Relaxed structures: HfTi3O8

In HfTi3O8, one O atom in 24 (site 1 of 8) was replaced by N, F or P. All runs used one cell of 36 atoms, in which the atoms and the lattice relaxed.

HfTi3O8 (Cm), relaxed in PBEsol:
{"group": "Cm", "cell": {"a": 12.406, "b": 3.794, "c": 6.637, "beta": 106.63}, "sites": [["Hf", "2a", 0.3029, 0.5, 0.7127], ["O", "2a", 0.06, 0, 0.3682], ["O", "2a", 0.1308, 0.5, 0.7075], ["O", "2a", 0.1393, 0, 0.0012], ["O", "2a", 0.2367, 0.5, 0.3463], ["O", "2a", 0.2548, 0, 0.6431], ["O", "2a", 0.3608, 0, 0.3042], ["O", "2a", 0.3725, 0.5, 0.0137], ["O", "2a", 0.4461, 0.5, 0.6287], ["Ti", "2a", 0.0986, 0, 0.7047], ["Ti", "2a", 0.1957, 0, 0.2767], ["Ti", "2a", 0.4019, 0.5, 0.293]]}

N substituting for O (site 1 of 8) in HfTi3O8 (Cm), 1 in 24, spin-polarized, relaxed in PBEsol:
36
Lattice="1.931 -3.7943 -6.3521 -4.3085 1.8949 -6.3744 6.2422 5.6923 0.024" pbc="T T T"
O 1.668 1.905 -10.837
O 0.01 -0.001 -10.461
N 3.823 3.792 -10.301
O 1.898 0.019 -8.69
O -0.377 1.89 -8.568
O 1.844 3.794 -8.645
O -0.273 -1.896 -8.549
O -1.984 -0.029 -8.345
O 4.247 1.925 -8.324
Ti 3.72 0 -8.215
Ti 3.669 3.792 -8.227
Ti 0.034 -0.022 -8.123
Ti 6.278 1.915 -8.103
Ti -0.005 3.795 -8.115
O -2.629 1.85 -6.469
O 0.182 -0.002 -6.367
O 3.575 0.047 -6.438
O 6.399 1.897 -6.36
O 0.153 3.792 -6.356
O 3.58 3.796 -6.414
Ti 0.143 -0.005 -4.48
Hf 3.838 0.003 -4.513
Hf -2.353 1.892 -4.547
O -0.221 1.894 -4.476
Ti 6.335 1.9 -4.462
Ti 0.141 3.796 -4.479
Hf 3.833 3.798 -4.512
O 5.982 3.787 -4.461
O 4.265 1.899 -4.052
O 4.329 5.69 -4.068
O 1.894 -0.026 -4.008
O 1.889 3.82 -3.996
O -0.023 -0.024 -2.339
O 3.926 3.798 -2.176
Ti 1.793 -0.004 -1.868
O 2.291 1.899 -1.928
